Relaxed structures: Co2Cu4Al

Biaxial strain was applied to Co2Cu4Al in the (001) plane. Positive strain is tensile. Indices refer to the conventional cell of the ordered crystal (C2/m). The atoms and the rest of the lattice relaxed, so that the only stress is the imposed one.

Co2Cu4Al (C2/m), -1% biaxial strain in the (001) plane, spin-polarized, relaxed in PBEsol (VASP):
{"group": "C2/m", "cell": {"a": 10.394, "b": 2.563, "c": 6.227, "beta": 109.22}, "sites": [["Al", "2d", 0, 0.5, 0.5], ["Co", "4i", 0.2116, 0, 0.6271], ["Cu", "4i", 0.075, 0, 0.2074], ["Cu", "4i", 0.1451, 0.5, 0.9247]]}

Co2Cu4Al (C2/m), -3% biaxial strain in the (001) plane, spin-polarized, relaxed in PBEsol (VASP):
{"group": "C2/m", "cell": {"a": 10.183, "b": 2.511, "c": 6.317, "beta": 107.76}, "sites": [["Al", "2d", 0, 0.5, 0.5], ["Co", "4i", 0.21, 0, 0.6223], ["Cu", "4i", 0.0771, 0, 0.2053], ["Cu", "4i", 0.1447, 0.5, 0.9188]]}

Co2Cu4Al (C2/m), -3% biaxial strain in the (001) plane, other dimensions held, spin-polarized, relaxed in PBEsol (VASP):
{"group": "C2/m", "cell": {"a": 10.185, "b": 2.511, "c": 6.171, "beta": 109.3}, "sites": [["Al", "2d", 0, 0.5, 0.5], ["Co", "4i", 0.2112, 0, 0.6257], ["Cu", "4i", 0.0751, 0, 0.2069], ["Cu", "4i", 0.1449, 0.5, 0.9233]]}
